Relaxed structures: SiGeC2

Films of SiGeC2 with (100) faces were cut to different thicknesses. Hydrogen caps every broken bond. Indices refer to the conventional cell of the ordered crystal (P-4m2). On the cubic axes of the simpler crystal in which Ge and Si aren't told apart, (100) is of the type {110}. The in-plane lattice was held at the bulk's, and all atoms relaxed.

SiGeC2 (P-4m2), relaxed in PBEsol (GPAW):
{"group": "P-4m2", "cell": {"a": 3.163, "c": 8.934}, "sites": [["C", "1b", 0.5, 0.5, 0], ["C", "1c", 0.5, 0.5, 0.5], ["C", "2e", 0, 0, 0.2623], ["Ge", "2g", 0, 0.5, 0.1303], ["Si", "2g", 0, 0.5, 0.6197]]}

The (100) surface of SiGeC2 (P-4m2), 4.7 Å film, hydrogen-capped, relaxed in r2SCAN (VASP):
20
Lattice="3.1558 0 0 0 8.9198 0 0 0 18.6615" pbc="T T F"
H 0 8.691 6.453
H 0 4.131 6.572
H 1.578 1.636 6.914
H 1.578 6.087 6.853
Ge 0 7.828 7.731
C 1.578 2.256 7.823
Si 0 3.289 7.804
C 1.578 6.702 7.758
C 0 0.076 9.331
Si 1.578 1.126 9.331
C 0 4.372 9.331
Ge 1.578 5.532 9.331
C 1.578 2.256 10.839
Si 0 3.289 10.858
C 1.578 6.702 10.903
Ge 0 7.828 10.931
H 1.578 1.636 11.748
H 1.578 6.087 11.809
H 0 4.131 12.09
H 0 8.691 12.208

The (100) surface of SiGeC2 (P-4m2), 4.7 Å film, hydrogen-capped, relaxed in PBEsol (GPAW):
20
Lattice="3.1638 0 0 0 8.9378 0 0 0 18.6615" pbc="T T F"
H 0 8.734 6.435
H 0 4.158 6.557
H 1.582 6.084 6.838
H 1.582 1.622 6.9
C 1.582 6.711 7.747
Ge 0 7.845 7.725
C 1.582 2.255 7.811
Si 0 3.294 7.798
C 0 0.074 9.331
Si 1.582 1.129 9.331
C 0 4.378 9.331
Ge 1.582 5.544 9.331
C 1.582 2.255 10.85
Si 0 3.294 10.864
C 1.582 6.711 10.914
Ge 0 7.845 10.936
H 1.582 1.622 11.762
H 1.582 6.084 11.823
H 0 4.158 12.105
H 0 8.734 12.227

The (100) surface of SiGeC2 (P-4m2), 7.9 Å film, hydrogen-capped, relaxed in r2SCAN (VASP):
28
Lattice="3.1558 0 0 0 8.9198 0 0 0 21.8179" pbc="T T F"
H 0 8.68 6.425
H 0 4.146 6.594
H 1.578 6.089 6.838
H 1.578 1.636 6.935
C 1.578 6.702 7.745
Ge 0 7.832 7.713
C 1.578 2.266 7.836
Si 0 3.294 7.82
C 0 0.086 9.307
Si 1.578 1.138 9.343
Ge 1.578 5.532 9.321
C 0 4.364 9.354
C 1.578 2.213 10.909
Si 0 3.294 10.909
C 1.578 6.686 10.909
Ge 0 7.837 10.909
C 0 0.086 12.511
Si 1.578 1.138 12.475
C 0 4.364 12.464
Ge 1.578 5.532 12.497
C 1.578 2.266 13.982
Si 0 3.294 13.998
C 1.578 6.702 14.073
Ge 0 7.832 14.105
H 1.578 1.636 14.883
H 1.578 6.089 14.98
H 0 4.146 15.224
H 0 8.68 15.393

The (100) surface of SiGeC2 (P-4m2), 7.9 Å film, hydrogen-capped, relaxed in PBEsol (GPAW):
28
Lattice="3.1638 0 0 0 8.9378 0 0 0 21.8179" pbc="T T F"
H 0 8.723 6.404
H 0 4.175 6.577
H 1.582 6.087 6.819
H 1.582 1.621 6.916
C 1.582 6.711 7.73
Ge 0 7.849 7.706
C 1.582 2.265 7.82
Si 0 3.299 7.809
C 0 0.087 9.303
Si 1.582 1.142 9.339
Ge 1.582 5.542 9.316
C 0 4.37 9.35
C 1.582 2.217 10.909
Si 0 3.299 10.909
C 1.582 6.698 10.909
Ge 0 7.855 10.909
C 0 0.087 12.515
Si 1.582 1.142 12.479
C 0 4.37 12.468
Ge 1.582 5.542 12.502
C 1.582 2.265 13.998
Si 0 3.299 14.009
C 1.582 6.711 14.088
Ge 0 7.849 14.112
H 1.582 1.621 14.902
H 1.582 6.087 14.999
H 0 4.175 15.241
H 0 8.723 15.414

The (100) surface of SiGeC2 (P-4m2), 11.0 Å film, hydrogen-capped, relaxed in r2SCAN (VASP):
36
Lattice="3.1558 0 0 0 8.9198 0 0 0 24.9743" pbc="T T F"
H 0 8.679 6.419
H 0 4.151 6.605
H 1.578 6.091 6.833
H 1.578 1.638 6.943
C 1.578 6.702 7.741
Ge 0 7.834 7.709
C 1.578 2.27 7.843
Si 0 3.296 7.828
C 0 0.088 9.301
Si 1.578 1.141 9.348
Ge 1.578 5.532 9.317
C 0 4.366 9.362
C 1.578 2.218 10.917
Si 0 3.295 10.92
C 1.578 6.686 10.902
Ge 0 7.84 10.899
C 0 0.096 12.487
Si 1.578 1.15 12.487
C 0 4.35 12.487
Ge 1.578 5.527 12.487
C 1.578 2.218 14.057
Si 0 3.295 14.054
C 1.578 6.686 14.073
Ge 0 7.84 14.075
Si 1.578 1.141 15.626
C 0 4.366 15.612
C 0 0.088 15.673
Ge 1.578 5.532 15.657
C 1.578 2.27 17.131
Si 0 3.296 17.146
C 1.578 6.702 17.233
Ge 0 7.834 17.265
H 1.578 1.638 18.032
H 1.578 6.091 18.142
H 0 4.151 18.37
H 0 8.679 18.556

The (100) surface of SiGeC2 (P-4m2), 11.0 Å film, hydrogen-capped, relaxed in PBEsol (GPAW):
36
Lattice="3.1638 0 0 0 8.9378 0 0 0 24.9743" pbc="T T F"
H 0 8.722 6.391
H 0 4.181 6.583
H 1.582 6.09 6.808
H 1.582 1.624 6.918
C 1.582 6.712 7.72
Ge 0 7.851 7.694
C 1.582 2.269 7.822
Si 0 3.302 7.813
C 0 0.088 9.292
Si 1.582 1.144 9.339
Ge 1.582 5.543 9.307
C 0 4.372 9.354
C 1.582 2.222 10.912
Si 0 3.299 10.916
C 1.582 6.698 10.897
Ge 0 7.858 10.895
C 0 0.099 12.487
Si 1.582 1.153 12.487
C 0 4.355 12.487
Ge 1.582 5.536 12.487
C 1.582 2.222 14.063
Si 0 3.299 14.059
C 1.582 6.698 14.077
Ge 0 7.858 14.079
Si 1.582 1.144 15.635
C 0 4.372 15.62
C 0 0.088 15.682
Ge 1.582 5.543 15.667
C 1.582 2.269 17.153
Si 0 3.302 17.161
C 1.582 6.712 17.254
Ge 0 7.851 17.28
H 1.582 1.624 18.056
H 1.582 6.09 18.167
H 0 4.181 18.392
H 0 8.722 18.584
